Crystal record: YLuSiGeO7 (P1)

YLuSiGeO7 was derived from YLuGe2O7 (C2; itself made from Y2Si2O7 by substitution) by replacing 50% of the Ge by Si in an ordered pattern.

We optimised the atoms and lattice with plane-wave r2SCAN in VASP. We then ran the hybrid HSE06@PBE (GPAW) on the result. For comparison we relaxed it with PBEsol (VASP).

Computing times, on virtual CPUs of a shared Intel Xeon server
Method | k-points | One run
r2SCAN (VASP) | 5×5×5 | not given
PBEsol (VASP) | 5×5×5 | not given
mBJ (VASP) | 5×5×5 | not given
HSE06@PBE (GPAW) | 3×3×3 | 4.3 min on 4 CPUs
One run is the wall time to compute the 11-atom cell from scratch, at fixed geometry with those k-points, plus any analysis of its bands, orbitals and charges, which differs between methods.

Method | Band gap (eV) | Formation energy (eV/atom) | Volume per atom (Å³) | Harmonic-mean electron mass (m_e)
r2SCAN | 4.97 | −3.194 | 13.34 | 0.462
HSE06@PBE | 6.28 | n/a | n/a | n/a
PBEsol | 4.30 | −3.001 | 13.25 | 0.449

In r2SCAN the gap is direct; the valence edge is mainly O p. mBJ in the program VASP disagrees on the harmonic-mean electron mass, giving 0.583 m_e.

At 0 K, the machine-learned potential SevenNet-l3i5 finds no imaginary vibration in a supercell of 22 atoms. Its r2SCAN energy of mixing from YLuGe2O7 and YLuSi2O7 in the C2 structure is +6 meV/atom.

The crystal is triclinic (P1). Its primitive cell in extended XYZ format, in Å:
11
Lattice="3.4538 -4.5009 -0.0196 3.4388 4.4894 -0.0058 -0.9901 0.0091 4.7393" pbc="T T T"
O 1.499 1.425 1.002
O 4.441 1.327 3.682
O 4.56 -1.357 3.656
O 1.401 -1.455 1.012
O 2.89 -4.321 2.318
O 1.947 -0.027 3.471
O 3.907 -0.026 1.374
Si 4.767 0.004 2.764
Ge 1.133 -0.003 1.94
Y 3.459 -1.785 -0.015
Lu 2.467 1.708 4.716